Relaxed structures: Ta5Rh

In Ta5Rh, every Ta atom was replaced by Ti, Nb or Hf. Each began in the structure of Ta5Rh, and the atoms and the lattice relaxed within its symmetry.

Ta5Rh (C2/m), relaxed in r2SCAN (VASP):
{"group": "C2/m", "cell": {"a": 10.282, "b": 3.303, "c": 6.443, "beta": 108.89}, "sites": [["Rh", "2c", 0, 0, 0.5], ["Ta", "2a", 0, 0, 0], ["Ta", "4i", 0.1651, 0.5, 0.8307], ["Ta", "4i", 0.1651, 0.5, 0.3341]]}

Ta5Rh (C2/m), relaxed in PBEsol (VASP):
{"group": "C2/m", "cell": {"a": 10.2, "b": 3.283, "c": 6.396, "beta": 108.77}, "sites": [["Rh", "2c", 0, 0, 0.5], ["Ta", "2a", 0, 0, 0], ["Ta", "4i", 0.1649, 0.5, 0.8308], ["Ta", "4i", 0.1654, 0.5, 0.3341]]}

Ti5Rh (C2/m), relaxed in PBEsol (VASP):
{"group": "C2/m", "cell": {"a": 9.994, "b": 3.032, "c": 6.574, "beta": 109.7}, "sites": [["Rh", "2c", 0, 0, 0.5], ["Ti", "2a", 0, 0, 0], ["Ti", "4i", 0.1559, 0.5, 0.3461], ["Ti", "4i", 0.1691, 0.5, 0.8219]]}

Nb5Rh (C2/m), relaxed in PBEsol (VASP):
{"group": "C2/m", "cell": {"a": 10.143, "b": 3.274, "c": 6.396, "beta": 108.49}, "sites": [["Nb", "2a", 0, 0, 0], ["Nb", "4i", 0.163, 0.5, 0.8308], ["Nb", "4i", 0.1679, 0.5, 0.3345], ["Rh", "2c", 0, 0, 0.5]]}

Hf5Rh (C2/m), relaxed in PBEsol (VASP):
{"group": "C2/m", "cell": {"a": 10.673, "b": 3.255, "c": 7.252, "beta": 109.94}, "sites": [["Hf", "2a", 0, 0, 0], ["Hf", "4i", 0.1458, 0.5, 0.3546], ["Hf", "4i", 0.1726, 0.5, 0.8172], ["Rh", "2c", 0, 0, 0.5]]}

Hf5Rh (C2/m), held on the lattice of Ta5Rh, relaxed in r2SCAN (VASP):
{"group": "C2/m", "cell": {"a": 10.282, "b": 3.303, "c": 6.443, "beta": 108.89}, "sites": [["Hf", "2a", 0, 0, 0], ["Hf", "4i", 0.1519, 0.5, 0.348], ["Hf", "4i", 0.1675, 0.5, 0.8204], ["Rh", "2c", 0, 0, 0.5]]}

Hf5Rh (C2/m), held on the lattice of Ta5Rh, relaxed in PBEsol (VASP):
{"group": "C2/m", "cell": {"a": 10.2, "b": 3.283, "c": 6.396, "beta": 108.77}, "sites": [["Hf", "2a", 0, 0, 0], ["Hf", "4i", 0.1534, 0.5, 0.346], ["Hf", "4i", 0.1669, 0.5, 0.8203], ["Rh", "2c", 0, 0, 0.5]]}
